Relaxed structures: LiSnBr3

Films of LiSnBr3 with (010) faces were cut to different thicknesses. Each has the bulk's composition, and bare surfaces. Indices refer to the conventional cell of the ordered crystal (P21/m). The in-plane lattice was held at the bulk's, and all atoms relaxed.

LiSnBr3 (P21/m), relaxed in r2SCAN:
{"group": "P2_1/m", "cell": {"a": 7.246, "b": 4.344, "c": 10.218, "beta": 90.77}, "sites": [["Br", "2e", 0.0525, 0.25, 0.349], ["Br", "2e", 0.2653, 0.75, 0.9801], ["Br", "2e", 0.4485, 0.25, 0.6644], ["Li", "2e", 0.1099, 0.25, 0.5987], ["Sn", "2e", 0.4036, 0.25, 0.1717]]}

LiSnBr3 (P21/m), relaxed in PBEsol:
{"group": "P2_1/m", "cell": {"a": 7.214, "b": 4.303, "c": 10.002, "beta": 90.04}, "sites": [["Br", "2e", 0.0523, 0.75, 0.6536], ["Br", "2e", 0.2623, 0.25, 0.0146], ["Br", "2e", 0.4514, 0.75, 0.3401], ["Li", "2e", 0.1139, 0.75, 0.4007], ["Sn", "2e", 0.4023, 0.75, 0.8272]]}

LiSnBr3 (P21/m), relaxed in HSE06:
{"group": "P2_1/m", "cell": {"a": 7.441, "b": 4.367, "c": 10.307, "beta": 90.34}, "sites": [["Br", "2e", 0.0614, 0.25, 0.3519], ["Br", "2e", 0.2769, 0.75, 0.9878], ["Br", "2e", 0.4275, 0.25, 0.6721], ["Li", "2e", 0.0982, 0.25, 0.6], ["Sn", "2e", 0.4149, 0.25, 0.1749]]}

The (010) surface of LiSnBr3 (P21/m), 4.3 Å film, relaxed in r2SCAN:
10
Lattice="10.2079 0.0618 0 0.0425 7.2482 0 0 0 15.1513" pbc="T T F"
Br 6.747 3.715 6.624
Br 0.01 1.87 6.728
Sn 1.78 4.562 6.657
Br 3.493 6.928 6.652
Li 4.93 1.731 7.452
Li 5.32 5.579 7.7
Br 0.032 5.378 8.423
Br 6.757 0.382 8.5
Sn 8.471 2.748 8.494
Br 3.503 3.595 8.527

The (010) surface of LiSnBr3 (P21/m), 4.3 Å film, relaxed in PBEsol:
10
Lattice="10.0021 -0.0014 0 -0.0031 7.2146 0 0 0 15.1513" pbc="T T F"
Br 6.58 3.639 6.613
Br 3.377 6.873 6.632
Sn 1.698 4.485 6.654
Br 0.08 1.875 6.755
Li 4.822 1.691 7.459
Li 5.177 5.522 7.692
Br 9.919 5.338 8.396
Br 6.622 0.34 8.52
Sn 8.301 2.728 8.498
Br 3.419 3.574 8.539

The (010) surface of LiSnBr3 (P21/m), 4.3 Å film, relaxed in HSE06:
10
Lattice="10.3134 0.0516 0 0.0345 7.4255 0 0 0 15.1513" pbc="T T F"
Br 10.268 2.056 6.6
Br 6.793 3.819 6.641
Sn 1.794 4.701 6.72
Br 3.524 7.046 6.732
Li 4.941 1.759 7.49
Li 5.407 5.718 7.661
Br 6.824 0.431 8.419
Sn 8.554 2.776 8.432
Br 3.555 3.658 8.51
Br 0.08 5.422 8.551

The (010) surface of LiSnBr3 (P21/m), 6.5 Å film, relaxed in r2SCAN:
15
Lattice="10.2079 0.0618 0 0.0425 7.2482 0 0 0 17.3025" pbc="T T F"
Br 6.902 4.124 6.509
Br 3.583 6.883 6.491
Br 0.346 1.975 6.614
Sn 1.785 4.2 6.566
Li 5.901 6.304 6.798
Br 6.595 0.582 8.651
Li 3.79 0.757 8.651
Sn 8.255 3.009 8.651
Br 3.492 3.376 8.651
Br 0.321 5.403 8.651
Li 5.901 6.304 10.505
Br 0.346 1.975 10.688
Sn 1.785 4.2 10.737
Br 6.902 4.124 10.793
Br 3.583 6.883 10.811

The (010) surface of LiSnBr3 (P21/m), 6.5 Å film, relaxed in PBEsol:
15
Lattice="10.0021 -0.0014 0 -0.0031 7.2146 0 0 0 17.3025" pbc="T T F"
Br 7.006 4.243 6.469
Br 3.377 6.721 6.505
Sn 1.711 4.161 6.587
Br 0.312 1.874 6.711
Li 5.731 6.231 6.861
Li 3.555 0.709 8.651
Br 6.258 0.656 8.651
Sn 8.166 2.945 8.651
Br 3.441 3.349 8.651
Br 0.226 5.34 8.651
Li 5.731 6.231 10.441
Br 0.312 1.874 10.591
Sn 1.711 4.161 10.715
Br 7.006 4.243 10.833
Br 3.377 6.721 10.797

The (010) surface of LiSnBr3 (P21/m), 6.5 Å film, relaxed in HSE06:
15
Lattice="10.3134 0.0516 0 0.0345 7.4255 0 0 0 17.3025" pbc="T T F"
Br 0.321 2.098 6.536
Br 3.618 6.968 6.514
Sn 1.803 4.283 6.566
Br 7.079 4.336 6.552
Li 5.94 6.447 6.862
Br 6.569 0.647 8.651
Li 3.839 0.715 8.651
Sn 8.346 3.083 8.651
Br 3.46 3.362 8.651
Br 0.298 5.432 8.651
Li 5.94 6.447 10.441
Sn 1.803 4.283 10.737
Br 0.321 2.098 10.766
Br 7.079 4.336 10.75
Br 3.618 6.968 10.788

The (010) surface of LiSnBr3 (P21/m), 8.6 Å film, relaxed in r2SCAN:
20
Lattice="10.2079 0.0618 0 0.0425 7.2482 0 0 0 19.4538" pbc="T T F"
Br 7.122 3.711 6.075
Sn 1.84 3.979 6.466
Br 3.367 6.418 6.555
Br 0.147 1.467 6.882
Li 5.543 5.289 7.19
Sn 8.401 2.746 8.232
Br 0.048 5.004 8.207
Br 3.682 3.15 8.288
Li 4.069 0.611 8.533
Br 6.617 7.225 8.481
Li 6.181 6.699 10.921
Br 3.633 0.085 10.972
Br 10.202 2.306 11.247
Br 6.568 4.16 11.166
Sn 1.849 4.564 11.222
Li 4.707 2.021 12.264
Br 10.104 5.843 12.572
Br 6.883 0.892 12.899
Sn 8.411 3.331 12.988
Br 3.128 3.599 13.378

The (010) surface of LiSnBr3 (P21/m), 8.6 Å film, relaxed in PBEsol:
20
Lattice="10.0021 -0.0014 0 -0.0031 7.2146 0 0 0 19.4538" pbc="T T F"
Br 6.931 3.594 6.211
Sn 1.726 3.904 6.578
Br 3.277 6.346 6.597
Br 0.204 1.433 7.048
Li 5.372 5.164 7.31
Br 9.973 4.998 8.297
Sn 8.175 2.609 8.389
Br 3.601 3.146 8.425
Li 3.971 0.597 8.522
Br 6.468 7.193 8.514
Br 3.531 0.021 10.94
Li 6.028 6.616 10.932
Br 6.398 4.068 11.029
Sn 1.824 4.604 11.064
Br 0.026 2.215 11.157
Li 4.627 2.049 12.144
Br 9.795 5.78 12.406
Br 6.722 0.868 12.857
Sn 8.273 3.309 12.876
Br 3.068 3.62 13.242
